Relaxed structures: GaSe

The amount of Ta in GaSe was varied, by putting it in place of one Se atom (site 1 of 2) in cells of 28, 16 and 8 atoms. In each cell the atoms and the lattice relaxed.

GaSe (R3m), relaxed in rev-vdW-DF2 (VASP):
{"group": "R3m", "cell": {"a": 3.792, "c": 24.007}, "sites": [["Ga", "3a", 0, 0, 0.0977], ["Ga", "3a", 0, 0, 0.9956], ["Se", "3a", 0, 0, 0.2798], ["Se", "3a", 0, 0, 0.4802]]}

GaSe (R3m), relaxed in LDA (GPAW):
{"group": "R3m", "cell": {"a": 3.725, "c": 23.426}, "sites": [["Ga", "3a", 0, 0, 0.0981], ["Ga", "3a", 0, 0, 0.9951], ["Se", "3a", 0, 0, 0.2786], ["Se", "3a", 0, 0, 0.4814]]}

Ta substituting for Se (site 1 of 2) in GaSe (R3m), 7.14% Ta, spin-polarized, relaxed in rev-vdW-DF2 (VASP):
{"group": "R3", "cell": {"a": 10.153, "c": 22.626}, "sites": [["Ga", "3a", 0, 0, 0.7035], ["Ga", "3a", 0, 0, 0.8102], ["Ga", "9b", 0.0501, 0.2416, 0.3794], ["Ga", "9b", 0.0553, 0.2377, 0.4874], ["Ga", "9b", 0.1473, 0.7028, 0.8085], ["Ga", "9b", 0.1779, 0.7091, 0.6964], ["Se", "3a", 0, 0, 0.2039], ["Se", "9b", 0.0436, 0.2373, 0.6605], ["Se", "9b", 0.0516, 0.2313, 0.8711], ["Se", "9b", 0.1421, 0.7228, 0.2019], ["Se", "9b", 0.1448, 0.7148, 0.9994], ["Ta", "3a", 0, 0, 0.9413]]}

Ta substituting for Se (site 1 of 2) in GaSe (R3m), 7.14% Ta, spin-polarized, relaxed in r2SCAN+rVV10 (VASP):
{"group": "R3", "cell": {"a": 10.032, "c": 22.639}, "sites": [["Ga", "3a", 0, 0, 0.4756], ["Ga", "3a", 0, 0, 0.5812], ["Ga", "9b", 0.0384, 0.8148, 0.1431], ["Ga", "9b", 0.0439, 0.8443, 0.2535], ["Ga", "9b", 0.1419, 0.4249, 0.5732], ["Ga", "9b", 0.1496, 0.4284, 0.4664], ["Se", "3a", 0, 0, 0.083], ["Se", "9b", 0.0489, 0.8106, 0.9523], ["Se", "9b", 0.0552, 0.8086, 0.7525], ["Se", "9b", 0.1402, 0.4292, 0.2911], ["Se", "9b", 0.1525, 0.4352, 0.0833], ["Ta", "3a", 0, 0, 0.3417]]}

Ta substituting for Se (site 1 of 2) in GaSe (R3m), 12.5% Ta, spin-polarized, relaxed in rev-vdW-DF2 (VASP):
{"group": "R3m", "cell": {"a": 7.668, "c": 22.209}, "sites": [["Ga", "3a", 0, 0, 0.0124], ["Ga", "3a", 0, 0, 0.9036], ["Ga", "9b", 0.1781, 0.3562, 0.2315], ["Ga", "9b", 0.1953, 0.3906, 0.3456], ["Se", "3a", 0, 0, 0.502], ["Se", "9b", 0.0112, 0.5056, 0.5074], ["Se", "9b", 0.171, 0.3419, 0.0492], ["Ta", "3a", 0, 0, 0.7682]]}

Ta substituting for Se (site 1 of 2) in GaSe (R3m), 12.5% Ta, spin-polarized, relaxed in LDA (GPAW) (doubtful):
{"group": "R3m", "cell": {"a": 7.444, "c": 21.923}, "sites": [["Ga", "3a", 0, 0, 0.0957], ["Ga", "3a", 0, 0, 0.987], ["Ga", "9b", 0.0225, 0.5112, 0.1024], ["Ga", "9b", 0.0607, 0.5303, 0.9896], ["Se", "3a", 0, 0, 0.4993], ["Se", "9b", 0.0122, 0.5061, 0.2822], ["Se", "9b", 0.1713, 0.3426, 0.8255], ["Ta", "3a", 0, 0, 0.2316]]}

Ta substituting for Se (site 1 of 2) in GaSe (R3m), 12.5% Ta, spin-polarized, relaxed in r2SCAN+rVV10 (VASP):
{"group": "R3m", "cell": {"a": 7.569, "c": 22.214}, "sites": [["Ga", "3a", 0, 0, 0.0112], ["Ga", "3a", 0, 0, 0.9037], ["Ga", "9b", 0.1771, 0.3543, 0.2316], ["Ga", "9b", 0.1936, 0.3872, 0.3437], ["Se", "3a", 0, 0, 0.5042], ["Se", "9b", 0.0096, 0.5048, 0.51], ["Se", "9b", 0.1707, 0.3414, 0.0488], ["Ta", "3a", 0, 0, 0.7657]]}

Ta substituting for Se (site 1 of 2) in GaSe (R3m), 25% Ta, relaxed in rev-vdW-DF2 (VASP):
8
Lattice="-3.5615 0 0 -1.7807 -3.0847 -0.0114 -1.7807 -0.963 15.9123" pbc="T T T"
Ga -5.096 -3.001 0.099
Ta -3.315 -1.974 2.03
Se -1.534 -0.958 3.646
Ga -5.096 -2.859 5.937
Ga -3.315 -1.885 7.862
Se -1.534 -0.861 9.197
Se -5.096 -2.916 12.259
Ga -5.096 -0.864 13.566
